Relaxed structures: Mg3Pb3P2TeO14

In Mg3Pb3P2TeO14, one O atom in 28 (site 3 of 3) was replaced by N or F. All runs used one cell of 46 atoms, in which the atoms and the lattice relaxed.

Mg3Pb3P2TeO14 (P321), relaxed in HSE06:
{"group": "P321", "cell": {"a": 8.458, "c": 5.221}, "sites": [["Mg", "3f", 0, 0.7481, 0.5], ["O", "2d", "1/3", "2/3", 0.2551], ["O", "6g", 0.0886, 0.2115, 0.2132], ["O", "6g", 0.196, 0.7196, 0.6563], ["P", "2d", "1/3", "2/3", 0.5468], ["Pb", "3e", 0, 0.3985, 0], ["Te", "1a", 0, 0, 0]]}

Mg3Pb3P2TeO14 (P321), relaxed in r2SCAN+rVV10:
{"group": "P321", "cell": {"a": 8.377, "c": 5.201}, "sites": [["Mg", "3f", 0, 0.7506, 0.5], ["O", "2d", "1/3", "2/3", 0.2541], ["O", "6g", 0.087, 0.2139, 0.2153], ["O", "6g", 0.1947, 0.7199, 0.6595], ["P", "2d", "1/3", "2/3", 0.5481], ["Pb", "3e", 0, 0.4057, 0], ["Te", "1a", 0, 0, 0]]}

N substituting for O (site 3 of 3) in Mg3Pb3P2TeO14 (P321), 1 in 28, spin-polarized, relaxed in HSE06:
46
Lattice="8.5231 0.076 -0.063 -4.1966 7.3277 0.0351 -0.0785 0.0047 10.4459" pbc="T T T"
Pb 6.781 2.95 -0.037
Pb 2.715 4.421 -0.017
Te 4.329 7.389 -0.026
O -0.111 1.518 1.125
O 3.131 6.453 1.149
O -2.751 6.622 1.1
O 0.015 5.049 1.286
O 4.575 3.896 1.668
O 5.345 1.53 1.767
O 2.903 2.058 1.851
P 4.292 2.513 2.333
Mg 5.244 5.545 2.537
Mg 1.111 1.85 2.603
Mg 2.193 7.384 2.593
P 0.08 4.945 2.804
O 0.41 3.539 3.311
O 1.113 5.941 3.371
N -1.384 5.325 3.489
O 4.37 2.637 3.848
O 1.336 0.621 4.084
O 7.159 0.967 4.096
O 4.093 5.848 4.088
Te 8.471 0.08 5.167
Pb 6.682 2.93 5.22
Pb 2.679 4.445 5.231
Pb -0.872 7.044 5.197
O -0.173 1.547 6.349
O 3.019 6.5 6.341
O -2.83 6.642 6.346
O -0.172 4.938 6.55
O 4.596 3.951 6.942
O 5.304 1.579 7.016
O 2.859 2.181 7.155
P 4.271 2.576 7.598
Mg 1.051 1.896 7.827
Mg 5.301 5.59 7.813
Mg 2.1 7.378 7.827
P -0.072 4.928 8.072
O 0.303 3.534 8.608
O 0.969 5.952 8.577
O -1.435 5.32 8.717
O 4.385 2.667 9.117
O 1.299 0.623 9.286
O 7.105 0.933 9.337
O 4.07 5.842 9.302
Pb -0.898 7.197 10.431

N substituting for O (site 3 of 3) in Mg3Pb3P2TeO14 (P321), 1 in 28, spin-polarized, relaxed in PBEsol:
46
Lattice="8.4673 0.019 -0.0531 -4.2173 7.2328 0.0161 -0.0657 -0.015 10.4395" pbc="T T T"
Pb -0.811 7.13 0.052
O -0.143 1.555 1.097
O 2.986 6.315 1.059
O -2.778 6.621 1.179
O -0.229 4.859 1.356
O 4.536 3.846 1.635
O 5.39 1.498 1.743
O 2.935 1.926 1.816
P 4.308 2.453 2.307
Mg 1.134 1.729 2.545
Mg 5.265 5.418 2.602
Mg 2.162 7.228 2.564
P -0.021 4.785 2.88
O 0.649 3.462 3.331
O 0.903 5.949 3.364
N -1.452 4.957 3.703
O 4.369 2.591 3.845
O 7.151 1.029 4.009
O 3.932 5.769 3.993
O 1.386 0.574 4.081
Pb -1.794 3.035 5.121
Pb 2.537 4.265 5.148
Te 8.38 0.067 5.155
Pb -0.867 6.924 5.192
O -0.261 1.626 6.315
O 2.901 6.345 6.283
O -2.887 6.68 6.409
O -0.161 4.783 6.575
O 4.855 3.718 6.871
O 4.932 1.212 7.072
O 2.715 2.429 7.097
P 4.19 2.465 7.577
Mg 0.99 1.791 7.815
Mg 2.028 7.195 7.803
Mg -3.167 5.412 7.854
P -0.068 4.783 8.118
O 1.06 5.709 8.638
O 0.186 3.367 8.688
O -1.41 5.288 8.741
O 4.268 2.609 9.108
O 7.152 0.896 9.226
O 1.398 0.588 9.304
O 4.064 5.643 9.278
Pb -1.769 2.914 10.433
Pb 2.6 4.233 10.363
Te -4.274 7.21 10.44

N substituting for O (site 3 of 3) in Mg3Pb3P2TeO14 (P321), 1 in 28, spin-polarized, relaxed in r2SCAN:
46
Lattice="8.4876 0.0616 -0.0571 -4.1911 7.2822 0.0312 -0.0711 0.0033 10.4378" pbc="T T T"
Pb 6.751 2.965 -0.038
Te 4.297 7.331 -0.023
O -0.125 1.53 1.126
O -2.739 6.597 1.114
O 3.095 6.389 1.152
O 0.021 4.997 1.294
O 4.544 3.862 1.672
O 5.328 1.499 1.754
O 2.886 2.007 1.811
P 4.267 2.474 2.323
Mg 5.219 5.501 2.545
Mg 1.105 1.819 2.592
Mg 2.185 7.328 2.593
P 0.071 4.901 2.819
O 0.425 3.498 3.334
O 1.101 5.905 3.391
N -1.391 5.264 3.506
O 4.318 2.574 3.845
O 1.358 0.612 4.076
O 7.14 0.979 4.079
O 4.053 5.793 4.078
Te 8.437 0.073 5.168
Pb 6.662 2.958 5.205
Pb 2.616 4.382 5.225
Pb -0.845 7.038 5.195
O -0.182 1.568 6.34
O 2.989 6.44 6.341
O -2.815 6.628 6.357
O -0.142 4.883 6.548
O 4.587 3.918 6.94
O 5.281 1.54 6.993
O 2.838 2.153 7.111
P 4.249 2.537 7.582
Mg 1.047 1.867 7.814
Mg 2.091 7.321 7.824
Mg -3.211 5.492 7.872
P -0.066 4.881 8.078
O 0.298 3.486 8.629
O 0.98 5.896 8.597
O -1.434 5.279 8.707
O 4.337 2.605 9.109
O 1.32 0.612 9.275
O 7.084 0.936 9.322
O 4.037 5.779 9.292
Pb 2.576 4.368 10.417
Pb -0.865 7.205 10.437

N substituting for O (site 3 of 3) in Mg3Pb3P2TeO14 (P321), 1 in 28, spin-polarized, relaxed in r2SCAN+rVV10:
46
Lattice="8.4348 0.0444 -0.0449 -4.1794 7.2286 0.0242 -0.0558 0.0022 10.4029" pbc="T T T"
Pb 6.706 2.96 -0.03
Pb -0.777 7.181 0.008
Te 4.255 7.262 -0.018
O -0.14 1.534 1.122
O 3.042 6.324 1.143
O -2.733 6.563 1.12
O 0.02 4.928 1.299
O 5.298 1.473 1.738
O 4.504 3.828 1.675
O 2.859 1.964 1.775
P 4.231 2.437 2.312
Mg 6.348 0.042 2.562
Mg 1.093 1.785 2.581
Mg 5.188 5.447 2.554
P 0.065 4.849 2.826
O 0.449 3.458 3.354
O 1.078 5.873 3.397
N -1.396 5.193 3.519
O 4.262 2.512 3.836
O 1.38 0.598 4.064
O 7.121 0.984 4.057
O 4.009 5.733 4.067
Te 8.391 0.061 5.161
Pb 6.635 2.964 5.183
Pb 2.563 4.316 5.211
Pb -0.821 7.022 5.187
O -0.185 1.58 6.311
O 2.956 6.376 6.32
O -2.799 6.607 6.348
O -0.11 4.828 6.53
O 4.571 3.876 6.917
O 5.252 1.498 6.956
O 2.816 2.117 7.047
P 4.222 2.494 7.547
Mg 1.042 1.829 7.785
Mg -3.189 5.457 7.844
Mg 2.082 7.258 7.801
P -0.055 4.83 8.06
O 0.308 3.439 8.624
O 0.987 5.843 8.593
O -1.425 5.224 8.676
O 4.286 2.541 9.076
O 1.347 0.601 9.249
O 7.069 0.934 9.285
O 4.006 5.711 9.266
Pb 2.525 4.308 10.386

F substituting for O (site 3 of 3) in Mg3Pb3P2TeO14 (P321), 1 in 28, spin-polarized, relaxed in HSE06:
46
Lattice="8.4389 -0.0034 0.0587 -4.2228 7.3935 -0.0335 0.0734 -0.0069 10.5908" pbc="T T T"
Pb 2.638 4.402 0.037
Pb 3.394 0.08 0.053
O -0.076 1.725 1.078
O -2.763 6.864 1.198
O 0.013 4.942 1.309
O 3.102 6.166 1.509
O 5.286 1.305 1.823
O 2.914 2.05 1.889
O 4.747 3.729 1.92
P 4.328 2.344 2.443
Mg 4.796 5.584 2.47
Mg 1.113 1.785 2.621
Mg 2.066 7.296 2.699
P 0.066 4.866 2.801
F -1.455 5.118 3.286
O 0.396 3.515 3.396
O 0.806 5.99 3.498
O 4.351 2.273 3.973
O 1.436 0.689 4.224
O 7.166 0.835 4.221
O 4.14 5.797 4.292
Pb 6.64 2.783 5.33
Te 4.241 7.378 5.338
Pb 3.361 0.215 5.453
Pb 2.477 4.49 5.509
O -0.151 1.574 6.373
O -2.819 6.765 6.444
O 2.925 6.534 6.451
O 0.269 4.994 6.637
O 5.247 1.544 7.09
O 2.8 2.023 7.151
O 4.447 3.905 7.187
P 4.168 2.482 7.727
Mg -3.097 5.516 7.924
Mg 6.36 0.134 7.975
Mg 0.905 1.801 8.046
P 0.16 4.998 8.16
O -1.294 5.229 8.617
O 0.611 3.641 8.759
O 1.046 6.11 8.777
O 7.482 1.16 9.197
O 4.22 2.414 9.24
O 1.574 0.597 9.472
O 4.2 5.734 9.535
Pb -1.463 3.009 10.478
Te 0.108 0.033 10.589

F substituting for O (site 3 of 3) in Mg3Pb3P2TeO14 (P321), 1 in 28, spin-polarized, relaxed in PBEsol:
46
Lattice="8.3413 -0.0289 0.0637 -4.1963 7.3294 -0.028 0.0789 0.0048 10.5824" pbc="T T T"
Te 0.026 0.001 0.01
O -0.506 1.535 1.292
O 0.016 4.845 1.288
O -2.696 6.987 1.332
O 3.102 6.015 1.461
O 4.828 1.095 1.907
O 2.724 2.477 1.98
O 4.972 3.602 1.985
P 4.179 2.373 2.511
Mg 4.83 5.497 2.467
Mg 6.301 -0.02 2.594
Mg 1 1.703 2.579
P 0.087 4.808 2.799
F -1.402 5.279 3.297
O 0.221 3.427 3.433
O 0.982 5.844 3.471
O 4.218 2.32 4.059
O 1.454 0.74 4.232
O 7.07 0.802 4.202
O 4.157 5.678 4.287
Pb 6.577 2.804 5.264
Te 4.188 7.287 5.338
Pb 3.412 0.211 5.397
Pb 2.454 4.369 5.389
O -0.239 1.557 6.408
O 2.907 6.364 6.451
O -2.749 6.789 6.489
O 0.209 4.942 6.636
O 5.153 1.434 7.029
O 2.739 2.052 7.122
O 4.495 3.842 7.118
P 4.14 2.439 7.688
Mg 6.34 0.117 7.905
Mg -3.043 5.471 7.886
Mg 0.898 1.764 8.02
P 0.164 4.956 8.169
O -1.258 5.31 8.697
O 0.534 3.569 8.78
O 1.148 5.998 8.791
O 7.367 1.103 9.22
O 4.224 2.378 9.218
O 1.6 0.731 9.542
O 4.244 5.595 9.559
Pb -1.544 3.014 10.455
Pb 2.598 4.285 10.54
Pb -0.694 7.307 10.53

F substituting for O (site 3 of 3) in Mg3Pb3P2TeO14 (P321), 1 in 28, spin-polarized, relaxed in r2SCAN:
46
Lattice="8.395 0.0107 0.0649 -4.1884 7.3052 -0.0585 0.0807 -0.0382 10.5877" pbc="T T T"
O -0.161 1.767 1.051
O 0.006 4.893 1.31
O -2.735 6.95 1.274
O 3.123 6.013 1.515
O 5.073 1.138 1.879
O 2.866 2.31 1.931
O 4.993 3.628 1.99
Mg 4.861 5.519 2.448
P 4.309 2.338 2.488
Mg 1.101 1.68 2.553
Mg 2.06 7.147 2.673
P 0.054 4.768 2.805
F -1.439 5.188 3.298
O 0.238 3.382 3.382
O 0.904 5.796 3.534
O 4.312 2.259 4.026
O 1.458 0.686 4.218
O 7.131 0.808 4.181
O 4.19 5.678 4.273
Pb 6.613 2.801 5.256
Te 4.244 7.285 5.3
Pb 3.396 0.18 5.439
Pb 2.489 4.373 5.423
O -0.185 1.559 6.354
O 2.928 6.413 6.404
O -2.777 6.711 6.449
O 0.263 4.935 6.608
O 5.207 1.483 7.061
O 2.775 2.002 7.141
O 4.455 3.856 7.191
P 4.153 2.433 7.717
Mg 6.341 0.118 7.929
Mg -3.058 5.451 7.906
Mg 0.903 1.73 8.004
P 0.184 4.933 8.133
O -1.245 5.262 8.626
O 0.555 3.551 8.73
O 1.14 5.984 8.762
O 7.44 1.106 9.178
O 4.212 2.34 9.236
O 1.567 0.591 9.477
O 4.268 5.609 9.573
Pb -1.488 3.019 10.409
Te 0.09 0.025 10.585
Pb 3.492 0.017 10.589
Pb 2.654 4.291 10.583

F substituting for O (site 3 of 3) in Mg3Pb3P2TeO14 (P321), 1 in 28, spin-polarized, relaxed in r2SCAN+rVV10:
46
Lattice="8.3338 0.011 0.0656 -4.1575 7.2511 -0.0664 0.0814 -0.0488 10.5513" pbc="T T T"
Te -0.001 0.056 0.002
O -0.21 1.751 1.062
O 0.006 4.86 1.298
O -2.703 6.927 1.279
O 3.109 5.945 1.506
O 4.964 1.091 1.89
O 2.82 2.382 1.951
O 5.02 3.58 2.005
Mg 4.854 5.473 2.433
Mg 1.078 1.654 2.539
P 4.265 2.33 2.5
Mg 2.051 7.096 2.642
P 0.053 4.734 2.794
F -1.428 5.193 3.287
O 0.204 3.347 3.375
O 0.925 5.741 3.527
O 4.269 2.25 4.039
O 7.09 0.811 4.146
O 1.467 0.687 4.208
O 4.19 5.614 4.254
Pb 6.571 2.817 5.229
Te 4.216 7.23 5.268
Pb 3.402 0.158 5.415
Pb 2.479 4.3 5.364
O -0.204 1.553 6.33
O 2.896 6.345 6.353
O -2.753 6.683 6.441
O 0.241 4.871 6.567
O 5.168 1.459 7.022
O 2.745 1.99 7.11
O 4.433 3.831 7.152
P 4.124 2.412 7.683
Mg 6.302 0.108 7.882
Mg -3.032 5.413 7.875
Mg 0.897 1.687 7.965
P 0.188 4.877 8.092
O -1.228 5.235 8.605
O 0.542 3.497 8.697
O 1.164 5.913 8.712
O 7.381 1.082 9.144
O 4.192 2.317 9.204
O 1.561 0.581 9.454
O 4.262 5.531 9.557
Pb -1.508 3 10.357
Pb 3.488 -0.023 10.533
Pb 2.615 4.217 10.534
